Relaxed structures: Pt5CuP

In Pt5CuP, every Pt atom was replaced by Co, Ni or Pd. Each began in the structure of Pt5CuP, and the atoms and the lattice relaxed within its symmetry.

Pt5CuP (P4/mmm), relaxed in optPBE-vdW (VASP):
{"group": "P4/mmm", "cell": {"a": 3.923, "c": 7.025}, "sites": [["Cu", "1c", 0.5, 0.5, 0], ["P", "1b", 0, 0, 0.5], ["Pt", "1a", 0, 0, 0], ["Pt", "4i", 0, 0.5, 0.2886]]}

Pt5CuP (P4/mmm), relaxed in LDA (SIESTA):
{"group": "P4/mmm", "cell": {"a": 3.832, "c": 6.827}, "sites": [["Cu", "1c", 0.5, 0.5, 0], ["P", "1b", 0, 0, 0.5], ["Pt", "1a", 0, 0, 0], ["Pt", "4i", 0, 0.5, 0.2873]]}

Co5CuP (P4/mmm), spin-polarized, relaxed in PBEsol (VASP):
{"group": "P4/mmm", "cell": {"a": 3.589, "c": 5.938}, "sites": [["Co", "1a", 0, 0, 0], ["Co", "4i", 0, 0.5, 0.284], ["Cu", "1c", 0.5, 0.5, 0], ["P", "1b", 0, 0, 0.5]]}

Co5CuP (P4/mmm), spin-polarized, relaxed in optPBE-vdW (VASP):
{"group": "P4/mmm", "cell": {"a": 3.646, "c": 6.074}, "sites": [["Co", "1a", 0, 0, 0], ["Co", "4i", 0, 0.5, 0.2842], ["Cu", "1c", 0.5, 0.5, 0], ["P", "1b", 0, 0, 0.5]]}

Ni5CuP (P4/mmm), relaxed in r2SCAN (VASP):
{"group": "P4/mmm", "cell": {"a": 3.549, "c": 6.156}, "sites": [["Cu", "1c", 0.5, 0.5, 0], ["Ni", "1a", 0, 0, 0], ["Ni", "4i", 0, 0.5, 0.2868], ["P", "1b", 0, 0, 0.5]]}

Ni5CuP (P4/mmm), relaxed in PBEsol (VASP):
{"group": "P4/mmm", "cell": {"a": 3.544, "c": 6.122}, "sites": [["Cu", "1c", 0.5, 0.5, 0], ["Ni", "1a", 0, 0, 0], ["Ni", "4i", 0, 0.5, 0.2865], ["P", "1b", 0, 0, 0.5]]}

Ni5CuP (P4/mmm), relaxed in optPBE-vdW (VASP):
{"group": "P4/mmm", "cell": {"a": 3.604, "c": 6.269}, "sites": [["Cu", "1c", 0.5, 0.5, 0], ["Ni", "1a", 0, 0, 0], ["Ni", "4i", 0, 0.5, 0.2869], ["P", "1b", 0, 0, 0.5]]}

Pd5CuP (P4/mmm), relaxed in PBEsol (VASP):
{"group": "P4/mmm", "cell": {"a": 3.861, "c": 6.684}, "sites": [["Cu", "1c", 0.5, 0.5, 0], ["P", "1b", 0, 0, 0.5], ["Pd", "1a", 0, 0, 0], ["Pd", "4i", 0, 0.5, 0.2905]]}

Pd5CuP (P4/mmm), relaxed in optPBE-vdW (VASP):
{"group": "P4/mmm", "cell": {"a": 3.937, "c": 6.836}, "sites": [["Cu", "1c", 0.5, 0.5, 0], ["P", "1b", 0, 0, 0.5], ["Pd", "1a", 0, 0, 0], ["Pd", "4i", 0, 0.5, 0.2909]]}

Pd5CuP (P4/mmm), relaxed in LDA (SIESTA):
{"group": "P4/mmm", "cell": {"a": 3.823, "c": 6.623}, "sites": [["Cu", "1c", 0.5, 0.5, 0], ["P", "1b", 0, 0, 0.5], ["Pd", "1a", 0, 0, 0], ["Pd", "4i", 0, 0.5, 0.2889]]}

Ni5CuP (P4/mmm), held on the lattice of Pt5CuP, spin-polarized, relaxed in r2SCAN (VASP):
{"group": "P4/mmm", "cell": {"a": 3.872, "c": 6.939}, "sites": [["Cu", "1c", 0.5, 0.5, 0], ["Ni", "1a", 0, 0, 0], ["Ni", "4i", 0, 0.5, 0.3002], ["P", "1b", 0, 0, 0.5]]}

Ni5CuP (P4/mmm), held on the lattice of Pt5CuP, spin-polarized, relaxed in PBEsol (VASP):
{"group": "P4/mmm", "cell": {"a": 3.858, "c": 6.867}, "sites": [["Cu", "1c", 0.5, 0.5, 0], ["Ni", "1a", 0, 0, 0], ["Ni", "4i", 0, 0.5, 0.2994], ["P", "1b", 0, 0, 0.5]]}

Ni5CuP (P4/mmm), held on the lattice of Pt5CuP, spin-polarized, relaxed in optPBE-vdW (VASP):
{"group": "P4/mmm", "cell": {"a": 3.923, "c": 7.025}, "sites": [["Cu", "1c", 0.5, 0.5, 0], ["Ni", "1a", 0, 0, 0], ["Ni", "4i", 0, 0.5, 0.2995], ["P", "1b", 0, 0, 0.5]]}
